Relaxed structures: AlBN2

Films of AlBN2 with (010) faces were cut to different thicknesses. Each has the bulk's composition, and bare surfaces. Indices refer to the conventional cell of the ordered crystal (Cm). The in-plane lattice was held at the bulk's, and all atoms relaxed.

AlBN2 (Cm), relaxed in PBE (VASP):
{"group": "Cm", "cell": {"a": 5.705, "b": 2.723, "c": 4.849, "beta": 103.74}, "sites": [["Al", "2a", 0.4214, 0, 0.4703], ["B", "2a", 0.0152, 0, 0.0065], ["N", "2a", 0.0771, 0, 0.3254], ["N", "2a", 0.489, 0, 0.8653]]}

The (010) surface of AlBN2 (Cm), 4.1 Å film, relaxed in PBE (VASP):
12
Lattice="4.849 -0.0028 0 -1.3514 5.543 0 0 0 15.7206" pbc="T T F"
N 0.466 3.35 6.417
Al 1.337 4.943 6.507
N 3.186 4.909 6.567
B 3.928 3.528 6.781
N 1.665 0.433 7.86
Al 1.42 2.381 7.86
N 3.315 2.687 7.86
B -1.098 5.409 7.86
B 3.928 3.528 8.94
Al 1.337 4.943 9.214
N 3.186 4.909 9.153
N 0.466 3.35 9.304

The (010) surface of AlBN2 (Cm), 5.4 Å film, relaxed in PBE (VASP):
16
Lattice="4.849 -0.0028 0 -1.3514 5.543 0 0 0 17.0809" pbc="T T F"
N 0.503 3.364 6.42
Al 1.286 4.972 6.592
N 3.094 4.777 6.661
B -0.846 3.551 6.883
Al 1.612 2.417 7.688
N 1.525 0.479 7.768
B -1.27 5.481 7.873
N 3.504 2.695 7.968
N 2.828 5.467 9.113
B -0.594 2.709 9.208
N 0.849 3.25 9.313
Al 0.937 5.189 9.393
B -0.17 0.78 10.198
N 3.77 2.005 10.42
Al 1.962 2.2 10.488
N 1.178 0.593 10.661

The (010) surface of AlBN2 (Cm), 6.8 Å film, relaxed in PBE (VASP):
20
Lattice="4.849 -0.0028 0 -1.3514 5.543 0 0 0 18.4412" pbc="T T F"
N 0.455 3.351 6.386
Al 1.283 4.946 6.492
N 3.082 4.83 6.74
B 3.963 3.528 6.891
N 1.619 0.455 7.726
Al 1.543 2.401 7.704
N 3.403 2.659 7.923
B -1.162 5.531 7.9
B 4.072 2.801 9.221
N 0.711 3.215 9.221
Al 1.183 5.162 9.221
N 3.052 5.524 9.221
N 3.403 2.659 10.518
B -1.162 5.531 10.542
N 1.619 0.455 10.715
Al 1.543 2.401 10.737
B 3.963 3.528 11.55
N 3.082 4.83 11.701
Al 1.283 4.946 11.949
N 0.455 3.351 12.055

The (010) surface of AlBN2 (Cm), 8.2 Å film, relaxed in PBE (VASP):
24
Lattice="4.849 -0.0028 0 -1.3514 5.543 0 0 0 19.8015" pbc="T T F"
N 0.437 3.319 6.385
Al 1.247 4.924 6.481
N 3.045 4.771 6.726
B 3.96 3.502 6.919
N 1.565 0.457 7.686
Al 1.578 2.401 7.677
B -1.223 5.504 7.889
N 3.448 2.678 8.024
N 0.815 3.254 9.204
Al 1.11 5.186 9.219
N 2.954 5.498 9.185
B -0.65 2.877 9.272
B 0.025 0.105 10.529
N 1.491 0.482 10.597
Al 1.785 2.415 10.583
N 3.63 2.727 10.617
N 2.772 5.45 11.778
B -0.547 2.733 11.913
N 0.889 3.229 12.116
Al 0.902 5.172 12.124
B 4.636 0.731 12.883
N 3.721 2 13.076
Al 1.923 2.153 13.32
N 1.113 0.548 13.417
